Trigonal PtZn3SiS2 from first principles

PtZn3SiS2 was modelled from PtCo3SnS2 (R-3m; itself made from Co3Sn2S2 by substitution) by replacing Sn by Si, then replacing Co by Zn.

PBEsol: plane-wave DFT (VASP), gave the structure
PET-OMat-S: machine-learned potential, relaxed for itself

Computing times, on virtual CPUs of a shared server
Method | k-points | One run
PBEsol (VASP) | 9×9×9 | 2.5 min on 2 CPUs
PET-OMat-S | n/a | under 1 s on 1 CPU
One run is the wall time to compute the 7-atom cell from scratch, at fixed geometry with those k-points, plus any analysis of its bands, orbitals and charges, which differs between methods.

The cell's proportions changed by 38% as it relaxed. A machine-learned potential finds that this structure, once disturbed, distorts and gains at least 382 meV per atom. The density of states is a broadened average over interpolated bands, and can be 20% or more from the value at the Fermi level itself. The formation energy's elemental references include the S8 molecule.

data_PtZn3SiS2
_symmetry_space_group_name_H-M 'R-3m'
_symmetry_Int_Tables_number 166
_cell_length_a 5.88
_cell_length_b 5.88
_cell_length_c 11.771
_cell_angle_alpha 90
_cell_angle_beta 90
_cell_angle_gamma 120
loop_
_atom_site_label
_atom_site_fract_x
_atom_site_fract_y
_atom_site_fract_z
S1 0 0 0.3069
Zn1 0 0.5 0.5
Si1 0 0 0.5
Pt1 0 0 0

Formation energy (eV/atom): PBEsol gives 0.117, PET-OMat-S gives 0.130
Volume per atom (Å³): PBEsol gives 16.79, PET-OMat-S gives 18.10
Bulk modulus (GPa): PET-OMat-S gives 53
Density of states at E_F (states/eV per atom): PBEsol gives 0.49

It has no band gap in PBEsol.

At 0 K, PET-OMat-S finds it unstable, with imaginary vibration at the zone centre (down to 127i cm⁻¹). In PBEsol it is unstable against its elements.